Relaxed structures: AgNdO2

In AgNdO2, every Nd atom was replaced by La, Dy or Lu. Each began in the structure of AgNdO2, and the atoms and the lattice relaxed within its symmetry.

AgLaO2 (I41/amd), unstable to distortion according to a learned potential, relaxed in PBE:
{"group": "I4_1/amd", "origin": 2, "cell": {"a": 4.733, "c": 12.187}, "sites": [["Ag", "4b", 0, 0.25, 0.375], ["La", "4a", 0, 0.25, 0.875], ["O", "8e", 0, 0.25, 0.0791]]}

AgLuO2 (I41/amd), unstable to distortion according to a learned potential, relaxed in PBE:
{"group": "I4_1/amd", "origin": 2, "cell": {"a": 4.536, "c": 11.004}, "sites": [["Ag", "4b", 0, 0.25, 0.375], ["Lu", "4a", 0, 0.25, 0.875], ["O", "8e", 0, 0.25, 0.0799]]}

AgLaO2 (I41/amd), held on the lattice of AgNdO2, relaxed in PBE:
{"group": "I4_1/amd", "origin": 2, "cell": {"a": 4.675, "c": 11.697}, "sites": [["Ag", "4b", 0, 0.25, 0.375], ["La", "4a", 0, 0.25, 0.875], ["O", "8e", 0, 0.25, 0.0826]]}
